Relaxed structures: Ga4AlAs4Sb

Films of Ga4AlAs4Sb with (11-20) faces were cut to different thicknesses. Each has the bulk's composition, and bare surfaces. Indices refer to the conventional cell of the ordered crystal (R3m). The in-plane lattice was held at the bulk's, and all atoms relaxed.

Ga4AlAs4Sb (R3m), relaxed in HSE06:
{"group": "R3m", "cell": {"a": 4.085, "c": 50.034}, "sites": [["Al", "3a", 0, 0, 0.8001], ["As", "3a", 0, 0, 0.1491], ["As", "3a", 0, 0, 0.3523], ["As", "3a", 0, 0, 0.5477], ["As", "3a", 0, 0, 0.7509], ["Ga", "3a", 0, 0, 0.0031], ["Ga", "3a", 0, 0, 0.1984], ["Ga", "3a", 0, 0, 0.4016], ["Ga", "3a", 0, 0, 0.5967], ["Sb", "3a", 0, 0, 0.9502]]}

Ga4AlAs4Sb (R3m), relaxed in r2SCAN+rVV10:
{"group": "R3m", "cell": {"a": 4.062, "c": 49.759}, "sites": [["Al", "3a", 0, 0, 0.1999], ["As", "3a", 0, 0, 0.2492], ["As", "3a", 0, 0, 0.4523], ["As", "3a", 0, 0, 0.6477], ["As", "3a", 0, 0, 0.8509], ["Ga", "3a", 0, 0, 0.4034], ["Ga", "3a", 0, 0, 0.5985], ["Ga", "3a", 0, 0, 0.8015], ["Ga", "3a", 0, 0, 0.9969], ["Sb", "3a", 0, 0, 0.0498]]}

The (11-20) surface of Ga4AlAs4Sb (R3m), 4.1 Å film, relaxed in HSE06:
20
Lattice="16.844 0.0002 0 -0.9906 7.0051 0 0 0 15.0355" pbc="T T F"
Sb 14.011 2.993 6.022
As 10.998 0.117 6.301
As 4.136 1.617 6.321
As 7.076 4.364 6.325
As 0.2 5.874 6.311
Ga 13.154 0.801 7.22
Ga 16.286 3.716 7.177
Ga 2.36 6.505 7.243
Al 6.279 2.268 7.274
Ga 9.225 5.02 7.263
Ga 9.72 1.517 7.773
Ga 2.856 3.003 7.793
Ga 12.659 4.304 7.816
Al 5.783 5.771 7.761
Ga 16.781 0.213 7.858
As 7.571 0.862 8.711
As 0.696 2.371 8.724
As 10.503 3.619 8.734
As 3.64 5.12 8.715
Sb 13.516 6.496 9.014

The (11-20) surface of Ga4AlAs4Sb (R3m), 4.1 Å film, relaxed in PBEsol:
20
Lattice="16.7855 0.0001 0 -0.9873 6.9813 0 0 0 15.0355" pbc="T T F"
Sb 13.97 2.976 6.026
As 10.96 0.123 6.299
As 4.123 1.601 6.311
As 7.057 4.351 6.303
As 0.206 5.841 6.305
Ga 13.101 0.806 7.239
Ga 16.227 3.701 7.196
Al 6.254 2.27 7.291
Ga 9.186 5.014 7.27
Ga 2.35 6.479 7.257
Al 5.76 5.761 7.744
Ga 16.721 0.21 7.839
Ga 9.68 1.523 7.765
Ga 2.844 2.989 7.778
Ga 12.607 4.297 7.797
As 7.55 0.86 8.733
As 0.7 2.35 8.73
As 10.467 3.614 8.737
As 3.629 5.091 8.725
Sb 13.476 6.466 9.009

The (11-20) surface of Ga4AlAs4Sb (R3m), 4.1 Å film, relaxed in r2SCAN:
20
Lattice="16.8101 -0.0001 0 -0.9888 6.992 0 0 0 15.0355" pbc="T T F"
Sb 13.983 2.987 6.023
As 10.98 0.112 6.311
As 4.122 1.616 6.333
As 7.068 4.355 6.332
As 0.197 5.864 6.32
Ga 13.129 0.8 7.221
Ga 16.252 3.71 7.177
Ga 2.348 6.497 7.245
Al 6.268 2.264 7.275
Ga 9.21 5.008 7.264
Ga 9.705 1.512 7.771
Ga 2.843 3.001 7.791
Ga 12.634 4.296 7.815
Al 5.773 5.76 7.76
Ga 16.746 0.214 7.859
As 7.563 0.859 8.704
As 0.691 2.368 8.715
As 10.486 3.608 8.725
As 3.628 5.112 8.702
Sb 13.488 6.483 9.013

The (11-20) surface of Ga4AlAs4Sb (R3m), 6.1 Å film, relaxed in HSE06:
30
Lattice="16.844 0.0002 0 -0.9906 7.0051 0 0 0 17.071" pbc="T T F"
Sb 13.849 3.22 6.066
As 10.76 0.325 6.308
As 3.978 1.779 6.311
As 6.903 4.539 6.33
As 0.109 5.983 6.303
Ga 13.099 0.816 6.77
Al 6.275 2.267 6.933
Ga -0.509 3.686 6.871
Ga 9.205 5.037 6.922
Ga 2.406 6.494 6.906
As 7.521 0.885 8.535
Ga 9.999 1.205 8.535
As 0.712 2.325 8.535
Ga 3.189 2.659 8.535
As 10.485 3.666 8.535
Ga 12.974 3.914 8.535
As 3.646 5.124 8.535
Al 6.109 5.418 8.535
Sb 13.529 6.496 8.535
Ga -0.66 6.845 8.535
Al 6.275 2.267 10.138
Ga 9.205 5.037 10.149
Ga -0.509 3.686 10.2
Ga 2.406 6.494 10.165
Ga 13.099 0.816 10.301
As 6.903 4.539 10.741
As 10.76 0.325 10.763
As 3.978 1.779 10.76
As 0.109 5.983 10.768
Sb 13.849 3.22 11.005

The (11-20) surface of Ga4AlAs4Sb (R3m), 6.1 Å film, relaxed in PBEsol:
30
Lattice="16.7855 0.0001 0 -0.9873 6.9813 0 0 0 17.071" pbc="T T F"
Sb 13.799 3.216 6.072
As 10.719 0.332 6.31
As 3.944 1.781 6.307
As 6.878 4.537 6.316
As 0.104 5.963 6.3
Ga 13.053 0.817 6.791
Ga -0.511 3.675 6.89
Ga 9.171 5.027 6.942
Ga 2.393 6.477 6.924
Al 6.241 2.27 6.951
As 7.5 0.877 8.535
Ga 9.974 1.189 8.535
As 0.715 2.305 8.535
Ga 3.188 2.639 8.535
As 10.454 3.645 8.535
Ga 12.94 3.876 8.535
As 3.639 5.1 8.535
Al 6.107 5.387 8.535
Sb 13.494 6.46 8.535
Ga -0.636 6.801 8.535
Al 6.241 2.27 10.12
Ga 9.171 5.027 10.129
Ga 2.393 6.477 10.147
Ga -0.511 3.675 10.181
Ga 13.053 0.817 10.28
As 10.719 0.332 10.761
As 3.944 1.781 10.764
As 6.878 4.537 10.755
As 0.104 5.963 10.771
Sb 13.799 3.216 10.999

The (11-20) surface of Ga4AlAs4Sb (R3m), 6.1 Å film, relaxed in r2SCAN:
30
Lattice="16.8101 -0.0001 0 -0.9888 6.992 0 0 0 17.071" pbc="T T F"
Sb 13.822 3.215 6.065
As 10.74 0.324 6.314
As 3.965 1.773 6.316
As 6.895 4.532 6.332
As 0.11 5.968 6.308
Ga 13.071 0.814 6.769
Al 6.263 2.262 6.926
Ga -0.507 3.678 6.872
Ga 9.188 5.029 6.925
Ga 2.399 6.482 6.908
As 7.504 0.888 8.535
Ga 9.978 1.204 8.535
As 0.709 2.32 8.535
Ga 3.18 2.655 8.535
As 10.465 3.659 8.535
Ga 12.949 3.904 8.535
As 3.636 5.115 8.535
Al 6.097 5.412 8.535
Sb 13.5 6.485 8.535
Ga -0.656 6.83 8.535
Al 6.263 2.262 10.145
Ga 9.188 5.029 10.146
Ga -0.507 3.678 10.199
Ga 2.399 6.482 10.163
Ga 13.071 0.814 10.302
As 6.895 4.532 10.739
As 10.74 0.324 10.757
As 3.965 1.773 10.755
As 0.11 5.968 10.763
Sb 13.822 3.215 11.005

The (11-20) surface of Ga4AlAs4Sb (R3m), 8.1 Å film, relaxed in HSE06:
40
Lattice="16.844 0.0002 0 -0.9906 7.0051 0 0 0 19.1064" pbc="T T F"
Sb 13.873 3.207 5.926
As 10.748 0.328 6.296
As 3.998 1.767 6.318
As 6.887 4.537 6.326
As 0.102 5.997 6.311
Ga 13.063 0.887 6.828
Ga 16.276 3.73 6.951
Ga 9.149 5.079 7.028
Ga 2.362 6.53 7.031
Al 6.247 2.307 7.07
Ga 12.881 4.018 8.275
Ga 9.966 1.274 8.446
Ga 3.115 2.728 8.42
Al 6.044 5.487 8.434
Ga -0.759 6.934 8.435
As 7.508 0.922 8.614
As 0.665 2.384 8.58
As 10.439 3.717 8.575
As 3.597 5.166 8.613
Sb 13.456 6.556 8.586
As 10.934 0.214 10.531
As 4.092 1.663 10.494
Sb 13.951 3.054 10.52
As 7.013 4.425 10.492
As 0.17 5.886 10.526
Al 6.539 1.984 10.672
Ga -0.264 3.432 10.671
Ga 9.47 4.777 10.661
Ga 2.62 6.23 10.686
Ga 13.376 0.515 10.832
Al 5.751 5.81 12.037
Ga 9.644 1.577 12.078
Ga 2.858 3.028 12.075
Ga 16.771 0.228 12.155
Ga 12.568 4.39 12.279
As 7.382 1.034 12.781
As 0.597 2.495 12.796
As 10.253 3.831 12.81
As 3.503 5.27 12.789
Sb 13.378 6.71 13.18

The (11-20) surface of Ga4AlAs4Sb (R3m), 8.1 Å film, relaxed in PBEsol:
40
Lattice="16.7855 0.0001 0 -0.9873 6.9813 0 0 0 19.1064" pbc="T T F"
Sb 13.828 3.198 5.926
As 10.708 0.334 6.306
As 3.973 1.764 6.322
As 6.863 4.528 6.313
As 0.092 5.98 6.319
Ga 13.014 0.895 6.856
Ga 16.211 3.722 6.977
Al 6.217 2.309 7.102
Ga 9.111 5.07 7.052
Ga 2.343 6.514 7.057
Ga 12.843 3.994 8.267
Ga 3.107 2.713 8.427
Al 6.032 5.46 8.431
Ga -0.753 6.905 8.446
Ga 9.942 1.266 8.458
As 7.493 0.912 8.625
As 0.665 2.369 8.585
As 10.41 3.701 8.577
As 3.585 5.143 8.619
Sb 13.411 6.529 8.599
As 10.904 0.21 10.529
As 4.079 1.652 10.488
Sb 13.905 3.039 10.507
As 7 4.403 10.481
As 0.171 5.86 10.522
Ga 9.449 4.757 10.648
Al 6.526 1.969 10.675
Ga -0.26 3.414 10.661
Ga 2.613 6.203 10.68
Ga 13.337 0.503 10.839
Ga 2.837 3.023 12.049
Al 5.723 5.8 12.005
Ga 16.705 0.232 12.13
Ga 9.605 1.579 12.055
Ga 12.52 4.386 12.25
As 7.357 1.037 12.794
As 0.585 2.489 12.788
As 10.214 3.825 12.8
As 3.479 5.255 12.784
Sb 13.335 6.688 13.18

The (11-20) surface of Ga4AlAs4Sb (R3m), 8.1 Å film, relaxed in r2SCAN:
40
Lattice="16.8101 -0.0001 0 -0.9888 6.992 0 0 0 19.1064" pbc="T T F"
Sb 13.843 3.204 5.93
As 10.726 0.329 6.309
As 3.984 1.761 6.329
As 6.879 4.53 6.331
As 0.1 5.985 6.323
Ga 13.035 0.887 6.824
Ga 16.245 3.721 6.952
Ga 9.134 5.071 7.028
Ga 2.354 6.516 7.033
Al 6.238 2.299 7.057
Ga 12.855 4.006 8.282
Ga 3.108 2.721 8.428
Al 6.033 5.479 8.437
Ga -0.756 6.921 8.443
Ga 9.945 1.273 8.454
As 7.493 0.924 8.609
As 0.664 2.378 8.577
As 10.418 3.71 8.571
As 3.588 5.155 8.607
Sb 13.428 6.544 8.579
As 10.913 0.214 10.535
As 4.082 1.659 10.499
Sb 13.922 3.048 10.528
As 6.998 4.42 10.497
As 0.17 5.874 10.53
Al 6.528 1.983 10.669
Ga -0.262 3.425 10.663
Ga 9.451 4.769 10.652
Ga 2.614 6.217 10.678
Ga 13.35 0.51 10.824
Al 5.744 5.795 12.049
Ga 9.628 1.575 12.079
Ga 2.849 3.02 12.074
Ga 16.74 0.225 12.155
Ga 12.541 4.383 12.282
As 7.373 1.034 12.775
As 0.594 2.489 12.784
As 10.232 3.825 12.798
As 3.49 5.257 12.777
Sb 13.349 6.7 13.176

The (11-20) surface of Ga4AlAs4Sb (R3m), 8.1 Å film, relaxed in r2SCAN+rVV10:
40
Lattice="16.7517 0.0002 0 -0.9852 6.9668 0 0 0 19.1064" pbc="T T F"
Sb 13.795 3.195 5.931
As 10.688 0.333 6.311
As 3.965 1.757 6.329
As 6.855 4.518 6.328
As 0.094 5.965 6.324
Ga 12.992 0.885 6.833
Ga 16.187 3.707 6.96
Ga 9.104 5.054 7.033
Ga 2.343 6.492 7.039
Al 6.217 2.291 7.059
Ga 12.814 3.987 8.281
Ga 3.098 2.71 8.43
Al 6.014 5.458 8.436
Ga -0.753 6.894 8.445
Ga 9.915 1.267 8.457
As 7.469 0.921 8.615
As 0.661 2.368 8.581
As 10.385 3.696 8.575
As 3.574 5.136 8.612
Sb 13.382 6.519 8.585
As 10.877 0.213 10.531
As 4.067 1.653 10.494
Sb 13.875 3.036 10.521
As 6.976 4.404 10.492
As 0.169 5.851 10.525
Ga 9.422 4.75 10.649
Al 6.507 1.975 10.671
Ga -0.26 3.41 10.661
Ga 2.605 6.193 10.677
Ga 13.307 0.504 10.825
Al 5.724 5.774 12.048
Ga 16.679 0.224 12.147
Ga 9.596 1.57 12.074
Ga 2.836 3.009 12.068
Ga 12.499 4.369 12.274
As 7.347 1.035 12.779
As 0.587 2.481 12.783
As 10.195 3.816 12.795
As 3.472 5.241 12.777
Sb 13.302 6.679 13.176
